Relaxed structures: Pb4S3Te

In Pb4S3Te, one Pb atom in 16 (site 1 of 4) was replaced by Sb or Bi. All runs used one cell of 32 atoms, in which the atoms and the lattice relaxed.

Sb substituting for Pb (site 1 of 4) in Pb4S3Te (Pm), 1 in 16, relaxed in r2SCAN+rVV10:
32
Lattice="-7.3739 0 7.5375 6.0276 -8.6175 1.0109 6.0276 8.6175 1.0109" pbc="T T T"
Pb 1.385 -2.154 1.14
Pb 1.334 2.134 1.455
Te 4.387 -6.459 1.806
Te 4.45 -2.154 1.834
Te 4.387 2.15 1.806
Te 4.33 6.463 1.854
Sb 7.443 -2.154 1.972
Pb 7.362 2.175 2.466
Pb -2.121 0.023 3.108
S 1.034 -4.352 3.54
S 1.034 0.043 3.54
S 1.011 4.143 3.61
Pb 3.955 -4.314 4.122
Pb 3.955 0.006 4.122
Pb 3.906 4.285 4.119
S 7.039 0.166 4.621
S -2.307 -2.154 5.073
S -2.357 2.175 5.102
Pb 0.63 -6.457 5.502
Pb 0.614 -2.154 5.465
Pb 0.63 2.148 5.502
Pb 0.614 6.463 5.558
S 3.734 -2.154 6.096
S 3.671 2.134 6.113
S -5.654 -0.08 6.718
Pb -2.772 -4.311 7.01
Pb -2.772 0.002 7.01
Pb -2.635 4.321 7.052
S 0.373 4.389 7.729
S 0.367 -4.068 7.897
S 0.367 -0.24 7.897
Pb 3.393 -0.012 8.063

Bi substituting for Pb (site 1 of 4) in Pb4S3Te (Pm), 1 in 16, relaxed in r2SCAN+rVV10:
32
Lattice="-7.3942 0 7.5102 6.0438 -8.6131 1.0078 6.0438 8.6131 1.0078" pbc="T T T"
Pb 1.392 -2.153 1.149
Pb 1.36 2.127 1.348
Te 4.402 -6.457 1.825
Te 4.402 2.15 1.825
Te 4.429 -2.153 1.851
Te 4.373 6.46 1.862
Bi 7.448 -2.153 2.096
Pb 7.404 2.179 2.356
Pb -2.12 0.016 3.111
S 1.038 -4.351 3.537
S 1.038 0.045 3.537
S 1.035 4.236 3.542
Pb 3.928 -4.314 4.117
Pb 3.928 0.007 4.117
Pb 3.924 4.29 4.119
S 7.079 0.07 4.55
S -2.324 -2.153 5.072
S -2.349 2.164 5.093
Pb 0.629 -6.477 5.453
Pb 0.611 -2.153 5.479
Pb 0.629 2.171 5.453
Pb 0.614 6.46 5.521
S 3.729 -2.153 6.089
S 3.694 2.142 6.101
S -5.659 -0.055 6.723
Pb -2.766 -4.312 7.001
Pb -2.766 0.006 7.001
Pb -2.685 4.309 7.024
S 0.385 4.361 7.731
S 0.381 -4.156 7.833
S 0.381 -0.15 7.833
Pb 3.359 -0.002 8.032

Bi substituting for Pb (site 1 of 4) in Pb4S3Te (Pm), 1 in 16, relaxed in rVV10:
32
Lattice="-7.5189 0 7.6521 6.1349 -8.7057 1.0161 6.1349 8.7057 1.0161" pbc="T T T"
Pb 1.403 -2.176 1.196
Pb 1.383 2.155 1.318
Te 4.463 -6.527 1.864
Te 4.491 -2.176 1.887
Te 4.463 2.175 1.864
Te 4.434 6.529 1.891
Bi 7.55 -2.176 2.148
Pb 7.518 2.198 2.334
Pb -2.153 0.012 3.169
S 1.044 -4.374 3.592
S 1.044 0.021 3.592
S 1.042 4.329 3.589
Pb 3.978 -4.359 4.184
Pb 3.978 0.007 4.184
Pb 3.982 4.341 4.185
S 7.177 0.024 4.605
S -2.363 -2.176 5.179
S -2.367 2.183 5.198
Pb 0.628 -6.552 5.552
Pb 0.618 -2.176 5.567
Pb 0.628 2.199 5.552
Pb 0.617 6.529 5.596
S 3.775 -2.176 6.199
S 3.768 2.17 6.214
S -5.767 -0.02 6.849
Pb -2.809 -4.359 7.134
Pb -2.809 0.006 7.134
Pb -2.735 4.351 7.153
S 0.368 4.373 7.866
S 0.363 -4.234 7.96
S 0.363 -0.119 7.96
Pb 3.4 0.002 8.169
